Crystal record: Cu6SiO8 (F-43m)

This crystal was built from Sn6SiO8 (F-43m) by replacing Sn by Cu.

Method
We optimised the atoms and lattice with plane-wave r2SCAN in our DFT code, keeping the symmetry. We then ran the hybrid HSE06 (VASP) on the result. For comparison we relaxed it with PBEsol (our DFT code).

Computing times, on virtual CPUs of a shared AMD EPYC server
Method | k-points | One run
r2SCAN (our DFT code) | 5×5×5 | 1.7 min on 1 CPU
PBEsol (our DFT code) | 5×5×5 | 60 s on 1 CPU
SCAN (VASP) | 5×5×5 | not given
MS-B86bl (VASP) | 5×5×5 | not given
sX-LDA (VASP) | 3×3×3 | not given
HSE06 (VASP) | 3×3×3 | not given
One run is the wall time to compute the 15-atom cell from scratch, at fixed geometry with those k-points, plus any analysis of its bands, orbitals and charges, which differs between methods.

A machine-learned potential finds that this structure, once disturbed, distorts and gains at least 218 meV per atom. Bulk Cu6SiO8 was computed with parallel spins. At its relaxed geometry under PBEsol, one antiparallel start ends about 25 meV per magnetic atom higher, and no other order was tried. That test may not hold for r2SCAN, which finds much larger moments.

Structure
The crystal is cubic (F-43m). Its primitive cell in POSCAR format:
Cu6SiO8
1.0
0 4.7499 4.7499
4.7499 0 4.7499
4.7499 4.7499 0
O Si Cu
8 1 6
Direct
0.1507 0.1507 0.1507
0.5479 0.1507 0.1507
0.1507 0.1507 0.5479
0.1507 0.5479 0.1507
0.8638 0.8638 0.8638
0.4086 0.8638 0.8638
0.8638 0.8638 0.4086
0.8638 0.4086 0.8638
0.25 0.25 0.25
0.8074 0.1926 0.1926
0.8074 0.1926 0.8074
0.1926 0.8074 0.8074
0.1926 0.8074 0.1926
0.8074 0.8074 0.1926
0.1926 0.1926 0.8074

Properties
Property | r2SCAN | HSE06 | PBEsol
Band gap (eV) | 0.23 | 1.95 | 0.00
Formation energy (eV/atom) | −0.695 | n/a | −0.554
Spin moment per atom (μB) | 0.40 | 0.40 | 0.33
Volume per atom (Å³) | 14.29 | n/a | 14.67

The r2SCAN gap is so narrow that the bands may be crossed or inverted.

Stability
At 0 K, r2SCAN finds it unstable, with imaginary vibration at the zone centre (down to 42i cm⁻¹).